Computed properties of MnCo4Ni (P2/m)

MnCo4Ni was built from MnCo4Pd (P2/m; itself made from Co2Pd by substitution) by replacing Pd by Ni.

The geometry is from r2SCAN (VASP, 500 eV cutoff) under symmetry constraints. Values from PBEsol (VASP) and the machine-learned potential SevenNet-0 follow a separate relaxation.

Computing times, on virtual CPUs of a shared Intel Xeon server
Method | k-points | One run
r2SCAN (VASP) | 9×16×7 | not given
r2SCAN (GPAW) | 9×16×7 | 16 min on 8 CPUs
PBEsol (VASP) | 9×16×7 | not given
SevenNet-0 | n/a | under 1 s on 1 CPU
PBEsol+DMFT (w2dynamics) | 14×8×6 | not given
One run is the wall time to compute the 6-atom cell from scratch, at fixed geometry with those k-points, plus any analysis of its bands, orbitals and charges, which differs between methods. DMFT's k-points and times are for primitive cells, which can have fewer atoms, and one run covers its bands and all the iterations of its loop.

r2SCAN tends to overstate a metal's moments. The formation energy's elemental references include antiferromagnetic fcc Mn. The density of states is a broadened average over interpolated bands, and can be 20% or more from the value at the Fermi level itself. Bulk MnCo4Ni was computed with parallel spins. At its relaxed geometry under PBEsol, one antiparallel start ends about 50 meV per magnetic atom higher, and no other order was tried. That test may not hold for r2SCAN, which finds much larger moments. The k-mesh alone can make changes of about 3% in the density of states, so its trend here is hardly resolved.

Property | r2SCAN | PBEsol | SevenNet-0
Formation energy (eV/atom) | −0.049 | 0.050 | 0.042
Spin moment per atom (μB) | 1.93 | 1.50 | n/a
Volume per atom (Å³) | 11.26 | 10.54 | 10.97
Bulk modulus (GPa) | n/a | n/a | 134
Density of states at E_F (states/eV per atom) | 0.64 | 1.26 | n/a

It has no band gap in r2SCAN, and the states at the Fermi level are mainly Co d. Dynamical mean-field theory (PBEsol+DMFT in w2dynamics; U = 7.3 eV and J = 0.88 eV on Co d; U = 6 eV and J = 0.76 eV on Mn d; U = 8.5 eV and J = 0.93 eV on Ni d) describes the paramagnet at 600 K. Such results depend on U and J. The paramagnet is a metal whose carriers scatter off the localised d electrons of Mn, so no mass enhancement is given. It has unscreened d moments of up to 3.3 μB.

At 0 K, SevenNet-0 finds it unstable, with imaginary vibration in a supercell of 48 atoms (down to 53i cm⁻¹).

The crystal is monoclinic (P2/m). Its primitive cell in fractional coordinates:
a, b, c = 4.276, 2.574, 6.144 Å; α, β, γ = 90°, 92.75°, 90°
Mn 0 0 0
Co 0.3472 0 0.6645
Co 0.1666 0.5 0.3444
Co 0.8334 0.5 0.6556
Co 0.6528 0 0.3355
Ni 0.5 0.5 0